Tetragonal Ir4Rh5Ni from first principles

The starting structure is a calculated one from the Alexandria database (agm003644300).

How was it computed?
r2SCAN: meta-GGA DFT (our DFT code), gave the structure
HSE06: hybrid DFT (our DFT code), at the r2SCAN geometry
PBEsol: plane-wave DFT (our DFT code), relaxed for itself

Computing times, on virtual CPUs of a shared AMD EPYC server
Method | k-points | One run
r2SCAN (our DFT code) | 12×12×2 | 53 s on 4 CPUs
r2SCAN (VASP) | 12×12×2 | not given
PBEsol (our DFT code) | 12×12×2 | 1.9 min on 1 CPU
r2SCAN (our DFT code, second run) | 12×12×2 | 62 s on 2 CPUs
HSE06 (our DFT code) | 11×11×2 | 62 s on 12 CPUs
PBEsol+DMFT (w2dynamics) | 14×14×2 | not given
One run is the wall time to compute the 10-atom cell from scratch, at fixed geometry with those k-points, plus any analysis of its bands, orbitals and charges, which differs between methods. DMFT's k-points and times are for primitive cells, which can have fewer atoms, and one run covers its bands and all the iterations of its loop.

r2SCAN tends to overstate a metal's moments. HSE06 tends to make a metal's bands too wide and its moments too large, so a GGA is often nearer to measurement. The density of states is a broadened average over interpolated bands, and can be 20% or more from the value at the Fermi level itself. The spins were started parallel, and another order may lie lower.

Where are the atoms?
{"space_group": "P4/mmm (No. 123)", "abc_angstrom": [2.694, 2.694, 18.797], "angles": [90, 90, 90], "sites": [["Ni", "1a", 0, 0, 0], ["Rh", "1d", 0.5, 0.5, 0.5], ["Rh", "2h", 0.5, 0.5, 0.0937], ["Rh", "2h", 0.5, 0.5, 0.2958], ["Ir", "2g", 0, 0, 0.1936], ["Ir", "2g", 0, 0, 0.3982]]}

What is known of its stability?
At 0 K, PBEsol finds no imaginary vibration at the zone centre.

What does the calculation predict?
Property | r2SCAN | HSE06 | PBEsol
Formation energy (eV/atom) | 0.001 | n/a | −0.001
Spin moment per atom (μB) | 0.13 | 0.09 | 0.00
Volume per atom (Å³) | 13.64 | n/a | 13.43
Bulk modulus (GPa) | n/a | n/a | 322
Density of states at E_F (states/eV per atom) | 1.13 | 0.76 | 1.23
Shear modulus (GPa) | n/a | n/a | 188

It has no band gap in r2SCAN, and the states at the Fermi level are mainly Rh d and Ir d. It has none in HSE06 either. Dynamical mean-field theory (PBEsol+DMFT in w2dynamics; U = 8.5 eV and J = 0.93 eV on Ni d; U = 4.5 eV and J = 0.67 eV on Rh d) describes the paramagnet at 600 K. Such results depend on U and J. The paramagnet is a Fermi liquid. It has a mass enhancement of 1.2 and no large unscreened d moment.